Relaxed structures: Mg3Cd3SSe5

In Mg3Cd3SSe5, one Cd atom in 9 (site 2 of 3) was replaced by Al, Ga or Hg. All runs used one cell of 36 atoms, in which the atoms and the lattice relaxed.

Al substituting for Cd (site 2 of 3) in Mg3Cd3SSe5 (Cm), 1 in 9, relaxed in r2SCAN:
36
Lattice="7.7785 -6.3851 0.0143 7.7785 6.3851 0.0143 -2.63 0 9.7225" pbc="T T T"
Cd 11.909 -2.128 0.61
Cd 4.14 0.025 0.598
Cd 11.918 2.103 0.612
Mg 8.488 4.257 1.129
Mg 8.427 -4.252 1.157
Mg 8.427 -0.005 1.157
S 9.601 -2.128 1.715
S 1.815 0.007 1.717
S 9.593 2.122 1.732
Se 6.174 4.257 2.308
Se 6.133 -4.266 2.371
Se 6.133 0.009 2.371
Mg 5.902 -2.128 3.77
Mg 13.686 -0.033 3.783
Mg 5.908 2.162 3.768
Cd 10.074 -2.128 4.239
Cd 2.3 -0.009 4.248
Cd 10.079 2.138 4.262
Se 3.673 -2.128 5.022
Se 11.448 -0.003 5.023
Se 3.669 2.131 5.009
Se 7.752 -2.128 5.506
Se -0.052 -0.15 5.614
Se 7.727 2.279 5.628
Al 7.566 4.257 7.015
Cd 7.541 -4.249 7.052
Cd 7.541 -0.008 7.052
Mg 3.972 -2.128 7.568
Mg 11.834 0.011 7.565
Mg 4.055 2.117 7.551
Se 5.449 4.257 8.236
Se 5.224 -4.238 8.362
Se 5.224 -0.018 8.362
Se 1.567 -2.128 8.656
Se 9.557 -0.012 8.774
Se 1.778 2.141 8.76

Al substituting for Cd (site 2 of 3) in Mg3Cd3SSe5 (Cm), 1 in 9, relaxed in PBEsol:
36
Lattice="7.7218 -6.3669 0.0225 7.7218 6.3669 0.0225 -2.6006 0 9.67" pbc="T T T"
Cd 11.83 -2.122 0.619
Cd 4.111 0.031 0.596
Cd 11.833 2.092 0.618
Mg 8.45 4.245 1.13
Mg 8.387 -4.239 1.163
Mg 8.387 -0.006 1.163
S 9.551 -2.122 1.729
S 1.821 0.007 1.724
S 9.542 2.115 1.747
Se 6.085 -4.253 2.35
Se 6.085 0.008 2.35
Se 6.133 4.245 2.291
Mg 5.864 2.153 3.749
Mg 5.854 -2.122 3.751
Mg 13.586 -0.031 3.771
Cd 9.998 -2.122 4.229
Cd 2.286 -0.01 4.229
Cd 10.008 2.132 4.251
Se 3.625 -2.122 4.999
Se 11.344 -0.003 5.001
Se 3.622 2.125 4.979
Se 7.698 -2.122 5.495
Se -0.039 -0.129 5.584
Se 7.683 2.252 5.606
Cd 7.494 -4.235 7.021
Cd 7.494 -0.01 7.021
Al 7.529 4.245 6.982
Mg 3.953 -2.122 7.539
Mg 11.754 0.01 7.534
Mg 4.032 2.112 7.512
Se 5.412 4.245 8.2
Se 5.203 -4.229 8.323
Se 5.203 -0.016 8.323
Se 1.564 -2.122 8.648
Se 9.478 -0.013 8.748
Se 1.756 2.136 8.725

Ga substituting for Cd (site 2 of 3) in Mg3Cd3SSe5 (Cm), 1 in 9, relaxed in r2SCAN:
36
Lattice="7.8012 -6.3676 -0.0065 7.8012 6.3676 -0.0065 -2.6637 0 9.748" pbc="T T T"
Cd 11.952 -2.123 0.596
Cd 4.146 -0.001 0.586
Cd 11.947 2.123 0.58
Mg 8.453 -4.241 1.123
Mg 8.453 -0.004 1.123
Mg 8.463 4.245 1.114
S 9.635 -2.123 1.708
S 1.827 0.001 1.709
S 9.628 2.122 1.702
Se 6.15 -4.246 2.334
Se 6.15 0.001 2.334
Se 6.167 4.245 2.334
Mg 5.905 -2.123 3.752
Mg 13.723 -0.001 3.754
Mg 5.922 2.124 3.76
Cd 10.098 -2.123 4.231
Cd 2.289 0.007 4.233
Cd 10.09 2.116 4.226
Se 3.666 -2.123 5.008
Se 11.482 0 5.011
Se 3.681 2.122 5.017
Se 7.769 -2.123 5.49
Se -0.028 -0.054 5.557
Se 7.774 2.176 5.551
Cd 7.547 -4.238 7.046
Cd 7.547 -0.008 7.046
Ga 7.556 4.245 7.015
Mg 3.978 -2.123 7.576
Mg 11.812 0 7.576
Mg 4.011 2.123 7.582
Se 5.236 -4.237 8.343
Se 5.236 -0.008 8.343
Se 5.323 4.245 8.3
Se 1.641 -2.123 8.727
Se 9.537 -0.006 8.783
Se 1.736 2.128 8.789

Ga substituting for Cd (site 2 of 3) in Mg3Cd3SSe5 (Cm), 1 in 9, relaxed in PBEsol:
36
Lattice="7.7514 -6.3444 -0.007 7.7514 6.3444 -0.007 -2.6473 0 9.6957" pbc="T T T"
Cd 11.877 -2.115 0.592
Cd 4.119 0.003 0.583
Cd 11.871 2.111 0.576
Mg 8.419 -4.225 1.121
Mg 8.419 -0.005 1.121
Mg 8.43 4.23 1.107
S 9.592 -2.115 1.709
S 1.832 0 1.71
S 9.584 2.115 1.703
Se 6.111 -4.23 2.308
Se 6.111 0.001 2.308
Se 6.131 4.23 2.307
Mg 5.863 -2.115 3.728
Mg 13.631 -0.002 3.728
Mg 5.879 2.116 3.735
Cd 10.025 -2.115 4.209
Cd 2.268 0.005 4.21
Cd 10.02 2.11 4.203
Se 3.622 -2.115 4.975
Se 11.386 0.001 4.973
Se 3.635 2.114 4.98
Se 7.721 -2.115 5.471
Se -0.025 -0.055 5.541
Se 7.726 2.17 5.534
Cd 7.495 -4.222 7.006
Cd 7.495 -0.008 7.006
Ga 7.516 4.23 6.976
Mg 3.95 -2.115 7.534
Mg 11.73 0 7.529
Mg 3.979 2.115 7.536
Se 5.305 4.23 8.242
Se 5.207 -4.223 8.296
Se 5.207 -0.007 8.296
Se 1.618 -2.115 8.694
Se 9.461 -0.007 8.743
Se 1.709 2.122 8.75

Hg substituting for Cd (site 2 of 3) in Mg3Cd3SSe5 (Cm), 1 in 9, relaxed in r2SCAN:
36
Lattice="7.8164 -6.3697 0.0025 7.8164 6.3697 0.0025 -2.6577 0 9.7513" pbc="T T T"
Cd 11.968 -2.123 0.605
Cd 4.151 -0.001 0.601
Cd 11.967 2.125 0.603
Mg 8.473 -4.246 1.13
Mg 8.473 0 1.13
Mg 8.476 4.246 1.14
S 9.651 -2.123 1.723
S 1.835 0.001 1.719
S 9.652 2.122 1.722
Se 6.166 -4.247 2.335
Se 6.166 0.001 2.335
Se 6.165 4.246 2.337
Mg 5.929 -2.123 3.756
Mg 13.739 -0.001 3.76
Mg 5.923 2.124 3.757
Cd 10.121 -2.123 4.247
Cd 2.314 -0.001 4.241
Cd 10.131 2.124 4.243
Se 3.691 -2.123 5.022
Se 11.505 -0.002 5.027
Se 3.688 2.125 5.025
Se 7.79 -2.123 5.501
Se -0.021 0.016 5.487
Se 7.795 2.107 5.489
Cd 7.583 -4.245 7.055
Cd 7.583 -0.002 7.055
Hg 7.553 4.246 7.051
Mg 4.024 -2.123 7.59
Mg 11.834 0.008 7.596
Mg 4.017 2.115 7.594
Se 5.275 -4.245 8.35
Se 5.275 -0.001 8.35
Se 5.242 4.246 8.368
Se 1.747 -2.123 8.803
Se 9.556 0 8.804
Se 1.739 2.123 8.802

Hg substituting for Cd (site 2 of 3) in Mg3Cd3SSe5 (Cm), 1 in 9, relaxed in PBEsol:
36
Lattice="7.764 -6.3467 0.0022 7.764 6.3467 0.0022 -2.6402 0 9.6981" pbc="T T T"
Cd 11.89 -2.116 0.602
Cd 4.125 -0.002 0.598
Cd 11.889 2.117 0.6
Mg 8.438 -4.231 1.124
Mg 8.438 0 1.124
Mg 8.442 4.231 1.134
S 9.604 -2.116 1.724
S 1.841 0.001 1.721
S 9.605 2.115 1.723
Se 6.128 -4.232 2.309
Se 6.128 0 2.309
Se 6.127 4.231 2.311
Mg 5.883 -2.116 3.731
Mg 13.643 -0.001 3.734
Mg 5.879 2.116 3.732
Cd 10.047 -2.116 4.224
Cd 2.293 0 4.219
Cd 10.057 2.116 4.221
Se 3.645 -2.116 4.986
Se 11.407 -0.002 4.992
Se 3.643 2.118 4.989
Se 7.74 -2.116 5.481
Se -0.019 0.017 5.469
Se 7.745 2.099 5.471
Cd 7.531 -4.228 7.013
Cd 7.531 -0.003 7.013
Hg 7.502 4.231 7.006
Mg 3.989 -2.116 7.547
Mg 11.748 0.008 7.553
Mg 3.984 2.108 7.55
Se 5.245 -4.229 8.299
Se 5.245 -0.002 8.299
Se 5.213 4.231 8.317
Se 1.717 -2.116 8.765
Se 9.475 0.001 8.767
Se 1.711 2.115 8.765
